Relaxed structures: WMoS2Se2

Biaxial strain was applied to WMoS2Se2 in the (0001) plane. Positive strain is tensile. Indices refer to the conventional cell of the ordered crystal (P-6m2). The atoms and the rest of the lattice relaxed, so that the only stress is the imposed one.

WMoS2Se2 (P-6m2), -3% biaxial strain in the (0001) plane, relaxed in PBE+D3(BJ) (VASP):
{"group": "P-6m2", "cell": {"a": 3.118, "c": 12.551}, "sites": [["Mo", "1f", "2/3", "1/3", 0.5], ["S", "2h", "1/3", "2/3", 0.3744], ["Se", "2i", "2/3", "1/3", 0.1395], ["W", "1c", "1/3", "2/3", 0]]}

WMoS2Se2 (P-6m2), -1.5% biaxial strain in the (0001) plane, relaxed in PBE+D3(BJ) (VASP):
{"group": "P-6m2", "cell": {"a": 3.166, "c": 12.48}, "sites": [["Mo", "1f", "2/3", "1/3", 0.5], ["S", "2h", "1/3", "2/3", 0.375], ["Se", "2i", "2/3", "1/3", 0.1387], ["W", "1c", "1/3", "2/3", 0]]}

WMoS2Se2 (P-6m2), +1.5% biaxial strain in the (0001) plane, relaxed in PBE+D3(BJ) (VASP):
{"group": "P-6m2", "cell": {"a": 3.262, "c": 12.348}, "sites": [["Mo", "1f", "2/3", "1/3", 0.5], ["S", "2h", "1/3", "2/3", 0.3762], ["Se", "2i", "2/3", "1/3", 0.1371], ["W", "1c", "1/3", "2/3", 0]]}

WMoS2Se2 (P-6m2), +3% biaxial strain in the (0001) plane, relaxed in PBE+D3(BJ) (VASP):
{"group": "P-6m2", "cell": {"a": 3.31, "c": 12.285}, "sites": [["Mo", "1f", "2/3", "1/3", 0.5], ["S", "2h", "1/3", "2/3", 0.3767], ["Se", "2i", "2/3", "1/3", 0.1364], ["W", "1c", "1/3", "2/3", 0]]}

WMoS2Se2 (P-6m2), +3% biaxial strain in the (0001) plane, other dimensions held, relaxed in PBE+D3(BJ) (VASP):
{"group": "P-6m2", "cell": {"a": 3.31, "c": 12.413}, "sites": [["Mo", "1f", "2/3", "1/3", 0.5], ["S", "2h", "1/3", "2/3", 0.3778], ["Se", "2i", "2/3", "1/3", 0.1351], ["W", "1c", "1/3", "2/3", 0]]}
